Relaxed structures: PtCu4

Films of PtCu4 with (110) faces were cut to different thicknesses. Each has the bulk's composition, and bare surfaces. The in-plane lattice was held at the bulk's, and all atoms relaxed.

PtCu4 (I4/mmm), relaxed in PBEsol:
{"group": "I4/mmm", "cell": {"a": 2.739, "c": 16.153}, "sites": [["Cu", "4e", 0, 0, 0.2029], ["Cu", "4e", 0, 0, 0.3919], ["Pt", "2a", 0, 0, 0]]}

The (110) surface of PtCu4 (I4/mmm), 3.9 Å film, relaxed in r2SCAN:
10
Lattice="3.943 0 0 -1.9715 7.8795 0 0 0 14.937" pbc="T T F"
Pt 1.972 0 6.508
Cu 0 1.665 6.485
Cu 1.972 6.215 6.485
Cu 1.972 3.167 6.553
Cu 0 4.713 6.553
Pt 0 0 8.429
Cu 0 3.167 8.384
Cu 1.972 4.713 8.384
Cu 1.972 1.665 8.452
Cu 0 6.215 8.452

The (110) surface of PtCu4 (I4/mmm), 3.9 Å film, relaxed in PBEsol:
10
Lattice="3.8732 0 0 -1.9366 8.0781 0 0 0 14.937" pbc="T T F"
Pt 1.937 0 6.516
Cu 0 1.692 6.51
Cu 1.937 6.386 6.51
Cu 1.937 3.243 6.577
Cu 0 4.835 6.577
Pt 0 0 8.421
Cu 1.937 1.692 8.427
Cu 0 3.243 8.36
Cu 1.937 4.835 8.36
Cu 0 6.386 8.427

The (110) surface of PtCu4 (I4/mmm), 5.8 Å film, relaxed in r2SCAN:
15
Lattice="3.943 0 0 -1.9715 7.8795 0 0 0 16.874" pbc="T T F"
Pt 1.972 0 6.496
Cu 0 1.691 6.481
Cu 1.972 3.188 6.526
Cu 0 4.692 6.526
Cu 1.972 6.189 6.481
Pt 0 0 8.437
Cu 1.972 1.698 8.437
Cu 0 3.181 8.437
Cu 1.971 4.698 8.437
Cu 0 6.181 8.437
Cu 1.972 3.188 10.348
Cu 0 4.692 10.348
Pt 1.972 0 10.378
Cu 0 1.691 10.393
Cu 1.972 6.189 10.393

The (110) surface of PtCu4 (I4/mmm), 5.8 Å film, relaxed in PBEsol:
15
Lattice="3.8732 0 0 -1.9366 8.0781 0 0 0 16.874" pbc="T T F"
Pt 1.937 0 6.52
Cu 0 1.723 6.522
Cu 1.937 6.355 6.522
Cu 1.937 3.266 6.574
Cu 0 4.812 6.574
Pt 0 0 8.437
Cu 1.937 1.722 8.437
Cu 0 3.255 8.437
Cu 1.937 4.823 8.437
Cu 0 6.357 8.437
Cu 1.937 3.266 10.3
Cu 0 4.812 10.3
Pt 1.937 0 10.354
Cu 0 1.723 10.352
Cu 1.937 6.355 10.352

The (110) surface of PtCu4 (I4/mmm), 7.7 Å film, relaxed in r2SCAN:
20
Lattice="3.943 0 0 -1.9715 7.8795 0 0 0 18.8109" pbc="T T F"
Pt 1.972 0 6.49
Cu 0 1.707 6.481
Cu 1.972 3.2 6.495
Cu 0 4.68 6.495
Cu 1.971 6.172 6.481
Pt 0 0 8.417
Cu 1.971 1.714 8.418
Cu 0 3.197 8.421
Cu 1.971 4.682 8.421
Cu 0 6.166 8.418
Pt 1.972 0 10.394
Cu 0 1.714 10.393
Cu 1.972 3.197 10.39
Cu 0 4.682 10.39
Cu 1.972 6.166 10.393
Pt 0 0 12.321
Cu 1.972 1.707 12.33
Cu 0 3.2 12.316
Cu 1.972 4.68 12.316
Cu 0 6.172 12.33

The (110) surface of PtCu4 (I4/mmm), 7.7 Å film, relaxed in PBEsol:
20
Lattice="3.8732 0 0 -1.9366 8.0781 0 0 0 18.8109" pbc="T T F"
Pt 1.937 0 6.519
Cu 0 1.739 6.538
Cu 1.937 6.339 6.538
Cu 1.937 3.277 6.576
Cu 0 4.801 6.576
Pt 0 0 8.426
Cu 1.937 1.732 8.434
Cu 0 3.266 8.446
Cu 1.937 4.812 8.446
Cu 0 6.346 8.434
Pt 1.937 0 10.385
Cu 0 1.732 10.377
Cu 1.937 3.266 10.365
Cu 0 4.812 10.365
Cu 1.937 6.346 10.377
Cu 0 3.277 12.235
Cu 1.937 4.801 12.235
Pt 0 0 12.292
Cu 1.937 1.739 12.272
Cu 0 6.339 12.272
